Relaxed structures: NaHFCl

Films of NaHFCl with (11-20) faces were cut to different thicknesses. Each has the bulk's composition, and bare surfaces. Indices refer to the conventional cell of the ordered crystal (R3m). The in-plane lattice was held at the bulk's, and all atoms relaxed.

NaHFCl (R3m), relaxed in PBE:
{"group": "R3m", "cell": {"a": 4.074, "c": 15.926}, "sites": [["Cl", "3a", 0, 0, 0.5912], ["F", "3a", 0, 0, 0.4166], ["H", "3a", 0, 0, 0.4806], ["Na", "3a", 0, 0, 0.0115]]}

The (11-20) surface of NaHFCl (R3m), 4.1 Å film, relaxed in PBE:
8
Lattice="5.8064 -0.0001 0 -2.8586 6.4517 0 0 0 15.037" pbc="T T F"
Cl -1.015 5.525 6.186
H 3.105 0.209 6.58
F 3.87 0.851 6.837
Na 4.269 3.093 7.22
Na 2.84 6.319 7.817
F 2.44 4.076 8.2
H 1.675 3.434 8.457
Cl 0.414 2.299 8.851

The (11-20) surface of NaHFCl (R3m), 6.1 Å film, relaxed in PBE:
12
Lattice="5.8064 -0.0001 0 -2.8586 6.4517 0 0 0 17.0741" pbc="T T F"
Cl -1.286 5.712 6.333
H 3.042 0.229 6.699
Na 4.281 3.08 6.735
F 3.858 0.796 6.912
Cl 0.396 2.53 8.537
H 1.927 3.298 8.537
F 2.853 3.748 8.537
Na 2.862 6.275 8.537
F 3.858 0.796 10.163
Na 4.281 3.08 10.339
H 3.042 0.229 10.375
Cl -1.286 5.712 10.741

The (11-20) surface of NaHFCl (R3m), 8.1 Å film, relaxed in PBE:
16
Lattice="5.8064 -0.0001 0 -2.8586 6.4517 0 0 0 19.1111" pbc="T T F"
Cl -1.026 5.589 6.057
H 3.211 0.134 6.523
F 3.987 0.742 6.805
Na 4.212 3.071 6.854
F 2.416 3.989 8.001
Na -2.781 6.305 7.992
H 1.59 3.478 8.294
Cl 0.181 2.498 8.781
Cl -1.248 5.724 10.33
H 3.02 0.252 10.817
F 3.846 0.763 11.11
Na -1.351 3.08 11.119
F 2.558 3.968 12.306
Na 2.783 6.297 12.257
H 1.781 3.36 12.589
Cl 0.403 2.363 13.054

The (11-20) surface of NaHFCl (R3m), 10.2 Å film, relaxed in PBE:
20
Lattice="5.8064 -0.0001 0 -2.8586 6.4517 0 0 0 21.1482" pbc="T T F"
Cl -1.361 5.7 6.318
H 2.94 0.197 6.819
Na 4.126 3.089 6.845
F 3.739 0.764 7.098
Cl 0.336 2.589 8.505
Na 2.843 6.329 8.476
H 1.89 3.328 8.68
F 2.82 3.758 8.734
H 3.3 0.175 10.574
F 4.229 0.591 10.574
Na 4.395 3.138 10.574
Cl -1.164 5.877 10.574
F 2.82 3.758 12.414
H 1.89 3.328 12.469
Cl 0.336 2.589 12.643
Na 2.843 6.329 12.672
F 3.739 0.764 14.05
H 2.94 0.197 14.329
Na 4.126 3.089 14.303
Cl -1.361 5.7 14.83
